Relaxed structures: MoFe2B4

In MoFe2B4, every Fe atom was replaced by Co or Ru. Each began in the structure of MoFe2B4, and the atoms and the lattice relaxed within its symmetry.

MoFe2B4 (Immm), spin-polarized, relaxed in LDA (VASP):
{"group": "Immm", "cell": {"a": 2.94, "b": 3.055, "c": 12.405}, "sites": [["B", "4i", 0, 0, 0.3465], ["B", "4j", 0, 0.5, 0.0747], ["Fe", "4i", 0, 0, 0.1837], ["Mo", "2b", 0, 0.5, 0.5]]}

MoCo2B4 (Immm), relaxed in PBEsol (Quantum ESPRESSO):
{"group": "Immm", "cell": {"a": 3.004, "b": 3.027, "c": 12.34}, "sites": [["B", "4i", 0, 0, 0.3476], ["B", "4j", 0, 0.5, 0.0747], ["Co", "4i", 0, 0, 0.1854], ["Mo", "2b", 0, 0.5, 0.5]]}

MoRu2B4 (Immm), unstable to distortion according to a learned potential, relaxed in PBEsol (Quantum ESPRESSO):
{"group": "Immm", "cell": {"a": 2.982, "b": 3.274, "c": 13.086}, "sites": [["B", "4i", 0, 0, 0.3529], ["B", "4j", 0, 0.5, 0.0699], ["Mo", "2b", 0, 0.5, 0.5], ["Ru", "4i", 0, 0, 0.1803]]}

MoRu2B4 (Immm), unstable to distortion according to a learned potential, relaxed in LDA (VASP):
{"group": "Immm", "cell": {"a": 2.965, "b": 3.268, "c": 13.019}, "sites": [["B", "4i", 0, 0, 0.3531], ["B", "4j", 0, 0.5, 0.07], ["Mo", "2b", 0, 0.5, 0.5], ["Ru", "4i", 0, 0, 0.1805]]}

MoRu2B4 (Immm), held on the lattice of MoFe2B4, relaxed in PBEsol (Quantum ESPRESSO):
{"group": "Immm", "cell": {"a": 2.959, "b": 3.06, "c": 12.488}, "sites": [["B", "4i", 0, 0, 0.3542], ["B", "4j", 0, 0.5, 0.0691], ["Mo", "2b", 0, 0.5, 0.5], ["Ru", "4i", 0, 0, 0.1815]]}

MoRu2B4 (Immm), held on the lattice of MoFe2B4, relaxed in LDA (VASP):
{"group": "Immm", "cell": {"a": 2.939, "b": 3.055, "c": 12.405}, "sites": [["B", "4i", 0, 0, 0.3545], ["B", "4j", 0, 0.5, 0.0691], ["Mo", "2b", 0, 0.5, 0.5], ["Ru", "4i", 0, 0, 0.1817]]}
